Monoclinic Cu4Mg2SiGeSe7S from first principles

Cu4Mg2SiGeSe7S was built from Cu2ZnGeS4 (I-42m) by replacing 50% of the Ge by Si in an ordered pattern, then replacing Zn by Mg, then replacing 87.5% of the S by Se in an ordered pattern.

How was it computed?
VASP relaxed the cell in HSE06, with PBE PAW potentials (Mg, Si, S, Cu, Ge_d, Se), a 500 eV cutoff, Gaussian smearing of 0.02 eV, 25% exact exchange screened at 0.2 1/Å, and energies, forces and stresses corrected to twice the k-points along each axis by r2SCAN's change. A copy was also relaxed with r2SCAN (VASP).

Computing times, on virtual CPUs of a shared AMD EPYC server
Method | k-points | One run
HSE06 (VASP) | 2×2×2 | not given
r2SCAN (VASP) | 4×4×3 | not given
SCAN (VASP) | 4×4×3 | not given
TASK (GPAW) | 4×4×3 | 10 min on 8 CPUs
MN12-SX (VASP) | 2×2×2 | not given
One run is the wall time to compute the 16-atom cell from scratch, at fixed geometry with those k-points, plus any analysis of its bands, orbitals and charges, which differs between methods. Semilocal runs correct the energies, forces and stresses of HSE06 (VASP) for a coarse k-mesh, and a single run's time leaves them out.

The formation energy's elemental references include the S8 molecule. The HSE06 k-mesh is coarse, which can put its gap about 0.1 eV off.

Where are the atoms?
The crystal is monoclinic (Pm). Its primitive cell in POSCAR format:
Cu4Mg2SiGeSe7S
1.0
2.8431 2.8431 -5.4831
2.8252 2.8252 5.4642
5.6851 -5.6851 0
Se S Cu Mg Si Ge
7 1 4 2 1 1
Direct
0.6244 0.372 0.2249
0.1303 0.8744 0.7377
0.148 0.4011 0
0.6361 0.9013 0.5
0.6244 0.372 0.7751
0.1303 0.8744 0.2623
0.1056 0.3708 0.5
0.6015 0.8409 0
0.9979 0.502 0.2478
0.5055 0.9896 0.7653
0.9979 0.502 0.7522
0.5055 0.9896 0.2347
0.9844 0.9991 0
0.5038 0.501 0.5
0.5016 0.5059 0
0.0027 0.004 0.5

What does the calculation predict?
Method | Band gap (eV) | Formation energy (eV/atom) | Volume per atom (Å³)
HSE06 | 1.62 | −0.676 | 22.05
r2SCAN | 0.73 | −0.637 | 21.79

In HSE06 the gap is direct in this ordered cell; the valence edge is mainly Cu d and Se p; the conduction edge is mainly Se p, Se s and Ge s.

What is known of its stability?
At 0 K, the machine-learned potential PET-OMAD-S+D3(BJ) finds no imaginary vibration in a supercell of 64 atoms.